Relaxed structures: Ca2LaNbO6

Biaxial strain was applied to Ca2LaNbO6 in the (0001) plane. Positive strain is tensile. Indices refer to the conventional cell of the ordered crystal (R3). The atoms and the rest of the lattice relaxed, so that the only stress is the imposed one.

Ca2LaNbO6 (R3), relaxed in LDA (Quantum ESPRESSO):
{"group": "R3", "cell": {"a": 5.692, "c": 14.68}, "sites": [["Ca", "3a", 0, 0, 0.5046], ["Ca", "3a", 0, 0, 0.9995], ["La", "3a", 0, 0, 0.7759], ["Nb", "3a", 0, 0, 0.2897], ["O", "9b", 0.0005, 0.7312, 0.3828], ["O", "9b", 0.0567, 0.3457, 0.8937]]}

Ca2LaNbO6 (R3), relaxed in r2SCAN+rVV10 (our DFT code):
{"group": "R3", "cell": {"a": 5.76, "c": 14.87}, "sites": [["Ca", "3a", 0, 0, 0.5046], ["Ca", "3a", 0, 0, 0.9999], ["La", "3a", 0, 0, 0.7752], ["Nb", "3a", 0, 0, 0.2894], ["O", "9b", 0.0032, 0.7323, 0.3824], ["O", "9b", 0.0586, 0.3488, 0.8942]]}

Ca2LaNbO6 (R3), -2% biaxial strain in the (0001) plane, relaxed in r2SCAN (our DFT code):
{"group": "R3", "cell": {"a": 5.656, "c": 15.289}, "sites": [["Ca", "3a", 0, 0, 0.5031], ["Ca", "3a", 0, 0, 0.9961], ["La", "3a", 0, 0, 0.7764], ["Nb", "3a", 0, 0, 0.2907], ["O", "9b", 0.0011, 0.7292, 0.3822], ["O", "9b", 0.0557, 0.3482, 0.8955]]}

Ca2LaNbO6 (R3), -2% biaxial strain in the (0001) plane, relaxed in PBEsol (our DFT code):
{"group": "R3", "cell": {"a": 5.626, "c": 15.182}, "sites": [["Ca", "3a", 0, 0, 0.5033], ["Ca", "3a", 0, 0, 0.9965], ["La", "3a", 0, 0, 0.7771], ["Nb", "3a", 0, 0, 0.2907], ["O", "9b", 0.0015, 0.7293, 0.3823], ["O", "9b", 0.0557, 0.3462, 0.8948]]}

Ca2LaNbO6 (R3), -2% biaxial strain in the (0001) plane, relaxed in LDA (Quantum ESPRESSO):
{"group": "R3", "cell": {"a": 5.579, "c": 15.022}, "sites": [["Ca", "3a", 0, 0, 0.0041], ["Ca", "3a", 0, 0, 0.4965], ["La", "3a", 0, 0, 0.2231], ["Nb", "3a", 0, 0, 0.7091], ["O", "9b", 0.0029, 0.7306, 0.6173], ["O", "9b", 0.0112, 0.3868, 0.4387]]}

Ca2LaNbO6 (R3), -2% biaxial strain in the (0001) plane, relaxed in r2SCAN+rVV10 (our DFT code):
{"group": "R3", "cell": {"a": 5.644, "c": 15.205}, "sites": [["Ca", "3a", 0, 0, 0.5035], ["Ca", "3a", 0, 0, 0.9962], ["La", "3a", 0, 0, 0.7762], ["Nb", "3a", 0, 0, 0.2906], ["O", "9b", 0.0551, 0.3473, 0.8952], ["O", "9b", 0.0624, 0.667, 0.0491]]}

Ca2LaNbO6 (R3), -1% biaxial strain in the (0001) plane, relaxed in r2SCAN (our DFT code):
{"group": "R3", "cell": {"a": 5.713, "c": 15.124}, "sites": [["Ca", "3a", 0, 0, 0.5035], ["Ca", "3a", 0, 0, 0.9978], ["La", "3a", 0, 0, 0.7759], ["Nb", "3a", 0, 0, 0.2901], ["O", "9b", 0.0027, 0.731, 0.3823], ["O", "9b", 0.0575, 0.3488, 0.895]]}

Ca2LaNbO6 (R3), -1% biaxial strain in the (0001) plane, relaxed in PBEsol (our DFT code):
{"group": "R3", "cell": {"a": 5.683, "c": 15.013}, "sites": [["Ca", "3a", 0, 0, 0.0017], ["Ca", "3a", 0, 0, 0.4962], ["La", "3a", 0, 0, 0.2234], ["Nb", "3a", 0, 0, 0.7099], ["O", "9b", 0.0135, 0.3908, 0.4389], ["O", "9b", 0.0643, 0.6698, 0.2843]]}

Ca2LaNbO6 (R3), -1% biaxial strain in the (0001) plane, relaxed in LDA (Quantum ESPRESSO):
{"group": "R3", "cell": {"a": 5.635, "c": 14.847}, "sites": [["Ca", "3a", 0, 0, 0.5041], ["Ca", "3a", 0, 0, 0.9976], ["La", "3a", 0, 0, 0.7764], ["Nb", "3a", 0, 0, 0.2903], ["O", "9b", 0.055, 0.345, 0.8942], ["O", "9b", 0.0641, 0.668, 0.0494]]}

Ca2LaNbO6 (R3), -1% biaxial strain in the (0001) plane, relaxed in r2SCAN+rVV10 (our DFT code):
{"group": "R3", "cell": {"a": 5.702, "c": 15.034}, "sites": [["Ca", "3a", 0, 0, 0.5041], ["Ca", "3a", 0, 0, 0.998], ["La", "3a", 0, 0, 0.7757], ["Nb", "3a", 0, 0, 0.29], ["O", "9b", 0.0014, 0.7305, 0.3824], ["O", "9b", 0.0568, 0.348, 0.8947]]}

Ca2LaNbO6 (R3), +1% biaxial strain in the (0001) plane, relaxed in r2SCAN (our DFT code):
{"group": "R3", "cell": {"a": 5.829, "c": 14.812}, "sites": [["Ca", "3a", 0, 0, 0.0016], ["Ca", "3a", 0, 0, 0.5043], ["La", "3a", 0, 0, 0.7752], ["Nb", "3a", 0, 0, 0.2889], ["O", "9b", 0.0064, 0.7345, 0.3823], ["O", "9b", 0.0613, 0.3506, 0.8941]]}

Ca2LaNbO6 (R3), +1% biaxial strain in the (0001) plane, relaxed in PBEsol (our DFT code):
{"group": "R3", "cell": {"a": 5.798, "c": 14.7}, "sites": [["Ca", "3a", 0, 0, 0.002], ["Ca", "3a", 0, 0, 0.5045], ["La", "3a", 0, 0, 0.7759], ["Nb", "3a", 0, 0, 0.2889], ["O", "9b", 0.0067, 0.7345, 0.3825], ["O", "9b", 0.0612, 0.3486, 0.8935]]}

Ca2LaNbO6 (R3), +1% biaxial strain in the (0001) plane, relaxed in LDA (Quantum ESPRESSO):
{"group": "R3", "cell": {"a": 5.749, "c": 14.519}, "sites": [["Ca", "3a", 0, 0, 0.0015], ["Ca", "3a", 0, 0, 0.505], ["La", "3a", 0, 0, 0.7755], ["Nb", "3a", 0, 0, 0.2891], ["O", "9b", 0.0023, 0.7329, 0.3828], ["O", "9b", 0.0584, 0.3466, 0.8932]]}

Ca2LaNbO6 (R3), +1% biaxial strain in the (0001) plane, relaxed in r2SCAN+rVV10 (our DFT code):
{"group": "R3", "cell": {"a": 5.817, "c": 14.713}, "sites": [["Ca", "3a", 0, 0, 0.0019], ["Ca", "3a", 0, 0, 0.5051], ["La", "3a", 0, 0, 0.7749], ["Nb", "3a", 0, 0, 0.2888], ["O", "9b", 0.0051, 0.7341, 0.3825], ["O", "9b", 0.0605, 0.3497, 0.8937]]}

Ca2LaNbO6 (R3), +2% biaxial strain in the (0001) plane, relaxed in r2SCAN (our DFT code):
{"group": "R3", "cell": {"a": 5.887, "c": 14.667}, "sites": [["Ca", "3a", 0, 0, 0.0037], ["Ca", "3a", 0, 0, 0.5045], ["La", "3a", 0, 0, 0.775], ["Nb", "3a", 0, 0, 0.2883], ["O", "9b", 0.0084, 0.7363, 0.3824], ["O", "9b", 0.0635, 0.3518, 0.8935]]}

Ca2LaNbO6 (R3), +2% biaxial strain in the (0001) plane, relaxed in PBEsol (our DFT code):
{"group": "R3", "cell": {"a": 5.856, "c": 14.552}, "sites": [["Ca", "3a", 0, 0, 0.4953], ["Ca", "3a", 0, 0, 0.9957], ["La", "3a", 0, 0, 0.2243], ["Nb", "3a", 0, 0, 0.7117], ["O", "9b", 0.0164, 0.3967, 0.4405], ["O", "9b", 0.0697, 0.6754, 0.2841]]}

Ca2LaNbO6 (R3), +2% biaxial strain in the (0001) plane, relaxed in LDA (Quantum ESPRESSO):
{"group": "R3", "cell": {"a": 5.806, "c": 14.365}, "sites": [["Ca", "3a", 0, 0, 0.4946], ["Ca", "3a", 0, 0, 0.9964], ["La", "3a", 0, 0, 0.2248], ["Nb", "3a", 0, 0, 0.7115], ["O", "9b", 0.0143, 0.3936, 0.4407], ["O", "9b", 0.0681, 0.6709, 0.2838]]}

Ca2LaNbO6 (R3), +2% biaxial strain in the (0001) plane, relaxed in r2SCAN+rVV10 (our DFT code):
{"group": "R3", "cell": {"a": 5.875, "c": 14.562}, "sites": [["Ca", "3a", 0, 0, 0.0042], ["Ca", "3a", 0, 0, 0.5054], ["La", "3a", 0, 0, 0.7747], ["Nb", "3a", 0, 0, 0.2882], ["O", "9b", 0.0072, 0.7359, 0.3825], ["O", "9b", 0.0625, 0.3509, 0.8931]]}

Ca2LaNbO6 (R3), +2% biaxial strain in the (0001) plane, other dimensions held, relaxed in r2SCAN (our DFT code):
{"group": "R3", "cell": {"a": 5.887, "c": 14.966}, "sites": [["Ca", "3a", 0, 0, 0.0017], ["Ca", "3a", 0, 0, 0.5029], ["La", "3a", 0, 0, 0.7754], ["Nb", "3a", 0, 0, 0.2888], ["O", "9b", 0.0097, 0.7363, 0.3822], ["O", "9b", 0.0644, 0.3528, 0.8946]]}

Ca2LaNbO6 (R3), +2% biaxial strain in the (0001) plane, other dimensions held, relaxed in PBEsol (our DFT code):
{"group": "R3", "cell": {"a": 5.856, "c": 14.853}, "sites": [["Ca", "3a", 0, 0, 0.497], ["Ca", "3a", 0, 0, 0.9978], ["La", "3a", 0, 0, 0.2237], ["Nb", "3a", 0, 0, 0.7111], ["O", "9b", 0.0173, 0.3978, 0.4394], ["O", "9b", 0.0698, 0.6769, 0.2844]]}

Ca2LaNbO6 (R3), +2% biaxial strain in the (0001) plane, other dimensions held, relaxed in LDA (Quantum ESPRESSO):
{"group": "R3", "cell": {"a": 5.806, "c": 14.68}, "sites": [["Ca", "3a", 0, 0, 0.4963], ["Ca", "3a", 0, 0, 0.9984], ["La", "3a", 0, 0, 0.2237], ["Nb", "3a", 0, 0, 0.7108], ["O", "9b", 0.0152, 0.3947, 0.4396], ["O", "9b", 0.0684, 0.6728, 0.2842]]}

Ca2LaNbO6 (R3), +2% biaxial strain in the (0001) plane, other dimensions held, relaxed in r2SCAN+rVV10 (our DFT code):
{"group": "R3", "cell": {"a": 5.875, "c": 14.871}, "sites": [["Ca", "3a", 0, 0, 0.0021], ["Ca", "3a", 0, 0, 0.5037], ["La", "3a", 0, 0, 0.7753], ["Nb", "3a", 0, 0, 0.2888], ["O", "9b", 0.0086, 0.7359, 0.3822], ["O", "9b", 0.0634, 0.3519, 0.8942]]}
